Relaxed structures: V2Mo2Ge3Si5

In V2Mo2Ge3Si5, one V atom in 6 (next to 3 Ge and 7 Si) was replaced by Ti, Fe or W. All runs used one cell of 36 atoms, in which the atoms and the lattice relaxed.

V2Mo2Ge3Si5 (Amm2), relaxed in PBEsol:
{"group": "Amm2", "cell": {"a": 9.056, "b": 4.528, "c": 7.918}, "sites": [["Ge", "2a", 0, 0, 0.3312], ["Ge", "2b", 0.5, 0, 0.3335], ["Ge", "2b", 0.5, 0, 0.6687], ["Mo", "4c", 0.2477, 0, 0.5017], ["Si", "2a", 0, 0, 0.6662], ["Si", "4c", 0.2458, 0, 0.839], ["Si", "4c", 0.2501, 0, 0.1596], ["V", "2a", 0, 0, 0.9996], ["V", "2b", 0.5, 0, 0.0001]]}

V2Mo2Ge3Si5 (Amm2), relaxed in r2SCAN+rVV10:
{"group": "Amm2", "cell": {"a": 9.075, "b": 4.54, "c": 7.907}, "sites": [["Ge", "2a", 0, 0, 0.331], ["Ge", "2b", 0.5, 0, 0.3332], ["Ge", "2b", 0.5, 0, 0.6689], ["Mo", "4c", 0.2477, 0, 0.5017], ["Si", "2a", 0, 0, 0.6664], ["Si", "4c", 0.2455, 0, 0.8392], ["Si", "4c", 0.2501, 0, 0.1594], ["V", "2a", 0, 0, 0.9996], ["V", "2b", 0.5, 0, 0.0001]]}

V2Mo2Ge3Si5 (Amm2), relaxed in HSE06:
{"group": "Amm2", "cell": {"a": 9.048, "b": 4.532, "c": 7.901}, "sites": [["Ge", "2a", 0, 0, 0.3314], ["Ge", "2b", 0.5, 0, 0.3339], ["Ge", "2b", 0.5, 0, 0.6684], ["Mo", "4c", 0.2477, 0, 0.5018], ["Si", "2a", 0, 0, 0.6655], ["Si", "4c", 0.2456, 0, 0.8399], ["Si", "4c", 0.2502, 0, 0.1588], ["V", "2a", 0, 0, 0.9996], ["V", "2b", 0.5, 0, 0.0002]]}

V2Mo2Ge3Si5 (Amm2), relaxed in HSE03:
{"group": "Amm2", "cell": {"a": 9.059, "b": 4.536, "c": 7.91}, "sites": [["Ge", "2a", 0, 0, 0.3314], ["Ge", "2b", 0.5, 0, 0.3339], ["Ge", "2b", 0.5, 0, 0.6684], ["Mo", "4c", 0.2476, 0, 0.5018], ["Si", "2a", 0, 0, 0.6654], ["Si", "4c", 0.2456, 0, 0.8398], ["Si", "4c", 0.2502, 0, 0.1589], ["V", "2a", 0, 0, 0.9996], ["V", "2b", 0.5, 0, 0.0002]]}

Ti substituting for V (next to 3 Ge and 7 Si) in V2Mo2Ge3Si5 (Amm2), 1 in 6, relaxed in r2SCAN:
{"group": "Amm2", "cell": {"a": 9.122, "b": 13.679, "c": 7.944}, "sites": [["Ge", "2a", 0, 0, 0.6676], ["Ge", "2b", 0.5, 0, 0.3318], ["Ge", "2b", 0.5, 0, 0.666], ["Ge", "4d", 0, 0.1683, 0.1699], ["Ge", "4e", 0.5, 0.1665, 0.8312], ["Ge", "4e", 0.5, 0.1666, 0.1667], ["Mo", "4c", 0.2483, 0, 0.4983], ["Mo", "8f", 0.2468, 0.1661, 0.9981], ["Si", "2a", 0, 0, 0.3361], ["Si", "4c", 0.2504, 0, 0.1622], ["Si", "4c", 0.2548, 0, 0.8392], ["Si", "4d", 0, 0.1696, 0.832], ["Si", "8f", 0.2455, 0.1667, 0.6604], ["Si", "8f", 0.2502, 0.1667, 0.3412], ["Ti", "2a", 0, 0, 0], ["V", "2b", 0.5, 0, 0], ["V", "4d", 0, 0.1664, 0.5003], ["V", "4e", 0.5, 0.1674, 0.4999]]}

Ti substituting for V (next to 3 Ge and 7 Si) in V2Mo2Ge3Si5 (Amm2), 1 in 6, relaxed in PBEsol:
{"group": "Amm2", "cell": {"a": 9.08, "b": 13.613, "c": 7.943}, "sites": [["Ge", "2a", 0, 0, 0.6677], ["Ge", "2b", 0.5, 0, 0.332], ["Ge", "2b", 0.5, 0, 0.6659], ["Ge", "4d", 0, 0.168, 0.1697], ["Ge", "4e", 0.5, 0.1665, 0.8314], ["Ge", "4e", 0.5, 0.1666, 0.1665], ["Mo", "4c", 0.2484, 0, 0.4984], ["Mo", "8f", 0.2471, 0.1662, 0.9982], ["Si", "2a", 0, 0, 0.336], ["Si", "4c", 0.25, 0, 0.1623], ["Si", "4c", 0.2542, 0, 0.8391], ["Si", "4d", 0, 0.1692, 0.8323], ["Si", "8f", 0.2458, 0.1667, 0.6607], ["Si", "8f", 0.2502, 0.1667, 0.3408], ["Ti", "2a", 0, 0, 0], ["V", "2b", 0.5, 0, 0], ["V", "4d", 0, 0.1665, 0.5003], ["V", "4e", 0.5, 0.1673, 0.4999]]}

Ti substituting for V (next to 3 Ge and 7 Si) in V2Mo2Ge3Si5 (Amm2), 1 in 6, relaxed in r2SCAN+rVV10:
{"group": "Amm2", "cell": {"a": 9.101, "b": 13.649, "c": 7.933}, "sites": [["Ge", "2a", 0, 0, 0.6677], ["Ge", "2b", 0.5, 0, 0.3318], ["Ge", "2b", 0.5, 0, 0.6661], ["Ge", "4d", 0, 0.1683, 0.17], ["Ge", "4e", 0.5, 0.1665, 0.8312], ["Ge", "4e", 0.5, 0.1666, 0.1667], ["Mo", "4c", 0.2484, 0, 0.4984], ["Mo", "8f", 0.2469, 0.1661, 0.9982], ["Si", "2a", 0, 0, 0.336], ["Si", "4c", 0.2504, 0, 0.1623], ["Si", "4c", 0.2547, 0, 0.8391], ["Si", "4d", 0, 0.1695, 0.8319], ["Si", "8f", 0.2456, 0.1667, 0.6605], ["Si", "8f", 0.2502, 0.1667, 0.341], ["Ti", "2a", 0, 0, 0.0001], ["V", "2b", 0.5, 0, 0], ["V", "4d", 0, 0.1664, 0.5003], ["V", "4e", 0.5, 0.1674, 0.4999]]}

Ti substituting for V (next to 3 Ge and 7 Si) in V2Mo2Ge3Si5 (Amm2), 1 in 6, relaxed in HSE06:
{"group": "Amm2", "cell": {"a": 9.078, "b": 13.621, "c": 7.931}, "sites": [["Ge", "2a", 0, 0, 0.6669], ["Ge", "2b", 0.5, 0, 0.333], ["Ge", "2b", 0.5, 0, 0.6648], ["Ge", "4d", 0, 0.169, 0.1699], ["Ge", "4e", 0.5, 0.1666, 0.8321], ["Ge", "4e", 0.5, 0.1667, 0.1658], ["Mo", "4c", 0.2481, 0, 0.4983], ["Mo", "8f", 0.2457, 0.1655, 0.9981], ["Si", "2a", 0, 0, 0.3372], ["Si", "4c", 0.2523, 0, 0.1621], ["Si", "4c", 0.2564, 0, 0.839], ["Si", "4d", 0, 0.1702, 0.8328], ["Si", "8f", 0.246, 0.1666, 0.6596], ["Si", "8f", 0.2506, 0.1667, 0.3418], ["Ti", "2a", 0, 0, 0.0001], ["V", "2b", 0.5, 0, 0.9998], ["V", "4d", 0, 0.1664, 0.5003], ["V", "4e", 0.5, 0.1678, 0.4998]]}

Ti substituting for V (next to 3 Ge and 7 Si) in V2Mo2Ge3Si5 (Amm2), 1 in 6, relaxed in HSE03:
{"group": "Amm2", "cell": {"a": 9.088, "b": 13.634, "c": 7.939}, "sites": [["Ge", "2a", 0, 0, 0.6671], ["Ge", "2b", 0.5, 0, 0.3328], ["Ge", "2b", 0.5, 0, 0.6649], ["Ge", "4d", 0, 0.1688, 0.1698], ["Ge", "4e", 0.5, 0.1666, 0.832], ["Ge", "4e", 0.5, 0.1667, 0.1658], ["Mo", "4c", 0.2481, 0, 0.4983], ["Mo", "8f", 0.246, 0.1656, 0.9981], ["Si", "2a", 0, 0, 0.3371], ["Si", "4c", 0.2519, 0, 0.1621], ["Si", "4c", 0.2561, 0, 0.8391], ["Si", "4d", 0, 0.1701, 0.8328], ["Si", "8f", 0.2459, 0.1666, 0.6598], ["Si", "8f", 0.2505, 0.1667, 0.3417], ["Ti", "2a", 0, 0, 0.0001], ["V", "2b", 0.5, 0, 0.9999], ["V", "4d", 0, 0.1664, 0.5003], ["V", "4e", 0.5, 0.1677, 0.4998]]}

Fe substituting for V (next to 3 Ge and 7 Si) in V2Mo2Ge3Si5 (Amm2), 1 in 6, relaxed in r2SCAN:
{"group": "Amm2", "cell": {"a": 9.079, "b": 13.63, "c": 7.883}, "sites": [["Fe", "2a", 0, 0, 0.0013], ["Ge", "2a", 0, 0, 0.6683], ["Ge", "2b", 0.5, 0, 0.3314], ["Ge", "2b", 0.5, 0, 0.6658], ["Ge", "4d", 0, 0.168, 0.1703], ["Ge", "4e", 0.5, 0.1669, 0.1662], ["Ge", "4e", 0.5, 0.167, 0.8317], ["Mo", "4c", 0.2455, 0, 0.4978], ["Mo", "8f", 0.2444, 0.165, 0.9981], ["Si", "2a", 0, 0, 0.3353], ["Si", "4c", 0.2463, 0, 0.161], ["Si", "4c", 0.2521, 0, 0.8391], ["Si", "4d", 0, 0.1665, 0.8334], ["Si", "8f", 0.246, 0.1669, 0.6607], ["Si", "8f", 0.2509, 0.167, 0.3408], ["V", "2b", 0.5, 0, 0.9996], ["V", "4d", 0, 0.1659, 0.5009], ["V", "4e", 0.5, 0.1666, 0.4996]]}

Fe substituting for V (next to 3 Ge and 7 Si) in V2Mo2Ge3Si5 (Amm2), 1 in 6, relaxed in PBEsol:
{"group": "Amm2", "cell": {"a": 9.041, "b": 13.567, "c": 7.884}, "sites": [["Fe", "2a", 0, 0, 0.0012], ["Ge", "2a", 0, 0, 0.668], ["Ge", "2b", 0.5, 0, 0.3315], ["Ge", "2b", 0.5, 0, 0.6657], ["Ge", "4d", 0, 0.1677, 0.1702], ["Ge", "4e", 0.5, 0.1668, 0.1661], ["Ge", "4e", 0.5, 0.1669, 0.8317], ["Mo", "4c", 0.2457, 0, 0.4979], ["Mo", "8f", 0.2448, 0.1652, 0.9982], ["Si", "2a", 0, 0, 0.3356], ["Si", "4c", 0.2465, 0, 0.1613], ["Si", "4c", 0.2518, 0, 0.8389], ["Si", "4d", 0, 0.1664, 0.8334], ["Si", "8f", 0.2464, 0.1669, 0.661], ["Si", "8f", 0.2509, 0.167, 0.3404], ["V", "2b", 0.5, 0, 0.9996], ["V", "4d", 0, 0.1659, 0.501], ["V", "4e", 0.5, 0.1667, 0.4996]]}

Fe substituting for V (next to 3 Ge and 7 Si) in V2Mo2Ge3Si5 (Amm2), 1 in 6, relaxed in r2SCAN+rVV10:
{"group": "Amm2", "cell": {"a": 9.059, "b": 13.6, "c": 7.871}, "sites": [["Fe", "2a", 0, 0, 0.0012], ["Ge", "2a", 0, 0, 0.6683], ["Ge", "2b", 0.5, 0, 0.3314], ["Ge", "2b", 0.5, 0, 0.6659], ["Ge", "4d", 0, 0.168, 0.1703], ["Ge", "4e", 0.5, 0.1669, 0.1663], ["Ge", "4e", 0.5, 0.167, 0.8316], ["Mo", "4c", 0.2456, 0, 0.4979], ["Mo", "8f", 0.2445, 0.165, 0.9982], ["Si", "2a", 0, 0, 0.3352], ["Si", "4c", 0.2465, 0, 0.1611], ["Si", "4c", 0.2521, 0, 0.839], ["Si", "4d", 0, 0.1665, 0.8333], ["Si", "8f", 0.2461, 0.1669, 0.6607], ["Si", "8f", 0.2509, 0.167, 0.3407], ["V", "2b", 0.5, 0, 0.9996], ["V", "4d", 0, 0.1659, 0.5009], ["V", "4e", 0.5, 0.1666, 0.4996]]}

Fe substituting for V (next to 3 Ge and 7 Si) in V2Mo2Ge3Si5 (Amm2), 1 in 6, relaxed in HSE06:
{"group": "Amm2", "cell": {"a": 9.038, "b": 13.567, "c": 7.87}, "sites": [["Fe", "2a", 0, 0, 0.0006], ["Ge", "2a", 0, 0, 0.6682], ["Ge", "2b", 0.5, 0, 0.3325], ["Ge", "2b", 0.5, 0, 0.6645], ["Ge", "4d", 0, 0.1681, 0.1697], ["Ge", "4e", 0.5, 0.167, 0.1652], ["Ge", "4e", 0.5, 0.1672, 0.8326], ["Mo", "4c", 0.2452, 0, 0.4979], ["Mo", "8f", 0.2439, 0.1647, 0.998], ["Si", "2a", 0, 0, 0.3368], ["Si", "4c", 0.2474, 0, 0.1606], ["Si", "4c", 0.2533, 0, 0.8393], ["Si", "4d", 0, 0.1668, 0.8345], ["Si", "8f", 0.2463, 0.1671, 0.66], ["Si", "8f", 0.2511, 0.1671, 0.3414], ["V", "2b", 0.5, 0, 0.9995], ["V", "4d", 0, 0.1657, 0.5008], ["V", "4e", 0.5, 0.1667, 0.4995]]}

Fe substituting for V (next to 3 Ge and 7 Si) in V2Mo2Ge3Si5 (Amm2), 1 in 6, relaxed in HSE03:
{"group": "Amm2", "cell": {"a": 9.048, "b": 13.581, "c": 7.879}, "sites": [["Fe", "2a", 0, 0, 0.0006], ["Ge", "2a", 0, 0, 0.6683], ["Ge", "2b", 0.5, 0, 0.3324], ["Ge", "2b", 0.5, 0, 0.6646], ["Ge", "4d", 0, 0.1681, 0.1698], ["Ge", "4e", 0.5, 0.167, 0.1652], ["Ge", "4e", 0.5, 0.1671, 0.8325], ["Mo", "4c", 0.2453, 0, 0.4978], ["Mo", "8f", 0.2439, 0.1647, 0.998], ["Si", "2a", 0, 0, 0.3368], ["Si", "4c", 0.2472, 0, 0.1606], ["Si", "4c", 0.2532, 0, 0.8393], ["Si", "4d", 0, 0.1669, 0.8345], ["Si", "8f", 0.2462, 0.167, 0.66], ["Si", "8f", 0.2511, 0.1671, 0.3414], ["V", "2b", 0.5, 0, 0.9995], ["V", "4d", 0, 0.1657, 0.5008], ["V", "4e", 0.5, 0.1668, 0.4995]]}

W substituting for V (next to 3 Ge and 7 Si) in V2Mo2Ge3Si5 (Amm2), 1 in 6, relaxed in r2SCAN:
{"group": "Amm2", "cell": {"a": 9.11, "b": 13.673, "c": 7.927}, "sites": [["Ge", "2a", 0, 0, 0.6644], ["Ge", "2b", 0.5, 0, 0.3318], ["Ge", "2b", 0.5, 0, 0.6659], ["Ge", "4d", 0, 0.1688, 0.1704], ["Ge", "4e", 0.5, 0.167, 0.8313], ["Ge", "4e", 0.5, 0.1671, 0.1666], ["Mo", "4c", 0.2478, 0, 0.498], ["Mo", "8f", 0.2479, 0.1666, 0.9983], ["Si", "2a", 0, 0, 0.3355], ["Si", "4c", 0.2492, 0, 0.1619], ["Si", "4c", 0.2533, 0, 0.8392], ["Si", "4d", 0, 0.167, 0.8336], ["Si", "8f", 0.2455, 0.1666, 0.6605], ["Si", "8f", 0.2502, 0.1666, 0.341], ["V", "2b", 0.5, 0, 0.9998], ["V", "4d", 0, 0.1669, 0.5005], ["V", "4e", 0.5, 0.1663, 0.4998], ["W", "2a", 0, 0, 0.0004]]}

W substituting for V (next to 3 Ge and 7 Si) in V2Mo2Ge3Si5 (Amm2), 1 in 6, relaxed in PBEsol:
{"group": "Amm2", "cell": {"a": 9.071, "b": 13.609, "c": 7.927}, "sites": [["Ge", "2a", 0, 0, 0.6645], ["Ge", "2b", 0.5, 0, 0.332], ["Ge", "2b", 0.5, 0, 0.6657], ["Ge", "4d", 0, 0.1688, 0.1704], ["Ge", "4e", 0.5, 0.167, 0.8315], ["Ge", "4e", 0.5, 0.167, 0.1664], ["Mo", "4c", 0.2478, 0, 0.498], ["Mo", "8f", 0.2479, 0.1667, 0.9983], ["Si", "2a", 0, 0, 0.3355], ["Si", "4c", 0.2496, 0, 0.1623], ["Si", "4c", 0.2534, 0, 0.8388], ["Si", "4d", 0, 0.167, 0.8335], ["Si", "8f", 0.2459, 0.1666, 0.6608], ["Si", "8f", 0.2503, 0.1666, 0.3407], ["V", "2b", 0.5, 0, 0.9998], ["V", "4d", 0, 0.1669, 0.5005], ["V", "4e", 0.5, 0.1663, 0.4999], ["W", "2a", 0, 0, 0.0004]]}

W substituting for V (next to 3 Ge and 7 Si) in V2Mo2Ge3Si5 (Amm2), 1 in 6, relaxed in r2SCAN+rVV10:
{"group": "Amm2", "cell": {"a": 9.09, "b": 13.643, "c": 7.914}, "sites": [["Ge", "2a", 0, 0, 0.6645], ["Ge", "2b", 0.5, 0, 0.3317], ["Ge", "2b", 0.5, 0, 0.666], ["Ge", "4d", 0, 0.1688, 0.1704], ["Ge", "4e", 0.5, 0.167, 0.8313], ["Ge", "4e", 0.5, 0.1671, 0.1667], ["Mo", "4c", 0.2479, 0, 0.4981], ["Mo", "8f", 0.2479, 0.1666, 0.9983], ["Si", "2a", 0, 0, 0.3354], ["Si", "4c", 0.2494, 0, 0.1621], ["Si", "4c", 0.2534, 0, 0.8391], ["Si", "4d", 0, 0.167, 0.8334], ["Si", "8f", 0.2456, 0.1666, 0.6606], ["Si", "8f", 0.2502, 0.1666, 0.3409], ["V", "2b", 0.5, 0, 0.9998], ["V", "4d", 0, 0.1669, 0.5005], ["V", "4e", 0.5, 0.1663, 0.4998], ["W", "2a", 0, 0, 0.0004]]}

W substituting for V (next to 3 Ge and 7 Si) in V2Mo2Ge3Si5 (Amm2), 1 in 6, relaxed in HSE06:
{"group": "Amm2", "cell": {"a": 9.062, "b": 13.622, "c": 7.912}, "sites": [["Ge", "2a", 0, 0, 0.6644], ["Ge", "2b", 0.5, 0, 0.3322], ["Ge", "2b", 0.5, 0, 0.6653], ["Ge", "4d", 0, 0.1688, 0.1701], ["Ge", "4e", 0.5, 0.1671, 0.8317], ["Ge", "4e", 0.5, 0.1671, 0.1661], ["Mo", "4c", 0.2481, 0, 0.498], ["Mo", "8f", 0.2481, 0.1666, 0.9982], ["Si", "2a", 0, 0, 0.3362], ["Si", "4c", 0.25, 0, 0.1616], ["Si", "4c", 0.254, 0, 0.8395], ["Si", "4d", 0, 0.1672, 0.8343], ["Si", "8f", 0.2456, 0.1666, 0.6599], ["Si", "8f", 0.2503, 0.1666, 0.3415], ["V", "2b", 0.5, 0, 0.9997], ["V", "4d", 0, 0.1669, 0.5005], ["V", "4e", 0.5, 0.1663, 0.4997], ["W", "2a", 0, 0, 0.0004]]}

W substituting for V (next to 3 Ge and 7 Si) in V2Mo2Ge3Si5 (Amm2), 1 in 6, relaxed in HSE03:
{"group": "Amm2", "cell": {"a": 9.074, "b": 13.633, "c": 7.92}, "sites": [["Ge", "2a", 0, 0, 0.6644], ["Ge", "2b", 0.5, 0, 0.3323], ["Ge", "2b", 0.5, 0, 0.6652], ["Ge", "4d", 0, 0.1688, 0.1701], ["Ge", "4e", 0.5, 0.1671, 0.8318], ["Ge", "4e", 0.5, 0.1671, 0.166], ["Mo", "4c", 0.2479, 0, 0.498], ["Mo", "8f", 0.2479, 0.1666, 0.9982], ["Si", "2a", 0, 0, 0.3362], ["Si", "4c", 0.2499, 0, 0.1617], ["Si", "4c", 0.2539, 0, 0.8394], ["Si", "4d", 0, 0.1672, 0.8343], ["Si", "8f", 0.2456, 0.1666, 0.66], ["Si", "8f", 0.2503, 0.1666, 0.3415], ["V", "2b", 0.5, 0, 0.9997], ["V", "4d", 0, 0.1669, 0.5005], ["V", "4e", 0.5, 0.1663, 0.4997], ["W", "2a", 0, 0, 0.0004]]}
